Relaxed structures: ZrV2

In ZrV2, one V atom in 16 was replaced by Cr or Ta. All runs used one cell of 24 atoms, in which the atoms and the lattice relaxed.

Cr substituting for V in ZrV2 (Fd-3m), 1 in 16, relaxed in PBE (GPAW):
{"group": "R-3m", "cell": {"a": 10.527, "c": 12.384}, "sites": [["Cr", "3a", 0, 0, 0], ["V", "9e", 0, 0.5, 0], ["V", "18g", 0, 0.2507, 0.5], ["V", "18h", 0.0828, 0.1656, 0.1611], ["Zr", "6c", 0, 0, 0.3729], ["Zr", "18h", 0.0009, 0.5004, 0.3749]]}

Ta substituting for V in ZrV2 (Fd-3m), 1 in 16, relaxed in PBE (GPAW):
{"group": "R-3m", "cell": {"a": 10.49, "c": 12.72}, "sites": [["Ta", "3a", 0, 0, 0], ["V", "9e", 0, 0.5, 0], ["V", "18g", 0, 0.2487, 0.5], ["V", "18h", 0.0853, 0.1706, 0.1736], ["Zr", "6c", 0, 0, 0.3759], ["Zr", "18h", 0.0008, 0.5004, 0.3749]]}

Ta substituting for V in ZrV2 (Fd-3m), 1 in 16, relaxed in r2SCAN (GPAW) (doubtful: the cells may differ in a second way, such as a distortion that only some of them made, so their differences needn't come from the stated change):
{"group": "R-3m", "cell": {"a": 10.698, "c": 12.239}, "sites": [["Ta", "3a", 0, 0, 0], ["V", "9e", 0, 0.5, 0], ["V", "18g", 0, 0.2487, 0.5], ["V", "18h", 0.0854, 0.1708, 0.1757], ["Zr", "6c", 0, 0, 0.3753], ["Zr", "18h", 0.0005, 0.5002, 0.3739]]}
